Crystal record: Cs2Na3LiSbAs (Pm)

This crystal was built from Cs2Na3LiAs2 (Pm) by replacing 50% of the As by P in an ordered pattern, then replacing P by Sb.

How was it computed?
HSE06: hybrid DFT (our DFT code), gave the structure
r2SCAN: meta-GGA DFT (our DFT code), relaxed for itself
PET-OMat-S: machine-learned potential, relaxed for itself

Computing times, on virtual CPUs of a shared AMD EPYC server
Method | k-points | One run
HSE06 (our DFT code) | 4×5×4 | 1.7 min on 2 CPUs
r2SCAN (our DFT code) | 4×5×4 | 74 s on 1 CPU
r2SCAN+D3(BJ) (our DFT code) | 4×5×4 | 40 s on 1 CPU
PET-OMat-S | n/a | under 1 s on 1 CPU
One run is the wall time to compute the 8-atom cell from scratch, at fixed geometry with those k-points, plus any analysis of its bands, orbitals and charges, which differs between methods.

Spin-orbit coupling is left out of the properties listed below, though the crystal holds Sb.

Where are the atoms?
The crystal is monoclinic, Pm (No. 6), with a = 7.374 Å, b = 5.128 Å, c = 7.395 Å, β = 90.9°. Its sites are Li 1b (0.338, 1/2, 0.716); Na 1a (0.522, 0, 0.808), 1a (0.527, 0, 0.208), 1b (0.312, 1/2, 0.292); Sb 1a (0.229, 0, 0.517); As 1b (0.581, 1/2, 0.996); Cs 1a (0.002, 0, 0.000), 1b (0.823, 1/2, 0.513).

What is known of its stability?
At 0 K, HSE06 finds no imaginary vibration at the zone centre.

What does the calculation predict?
Property | Method and value
Band gap (eV) | HSE06 gives 0.91, r2SCAN gives 0.80
Formation energy (eV/atom) | HSE06 gives −0.487, r2SCAN gives −0.559, PET-OMat-S gives −0.423
Volume per atom (Å³) | HSE06 gives 34.95, r2SCAN gives 34.86, PET-OMat-S gives 35.78
Bulk modulus (GPa) | PET-OMat-S gives 12

All-electron PBEsol in the program FLEUR disagrees on the band gap, giving 0.32 eV. PBEsol in the program VASP disagrees on the band gap, giving 0.35 eV. The hybrid r2SCANh in the program VASP has no result, as its relaxation didn't settle in 14 steps.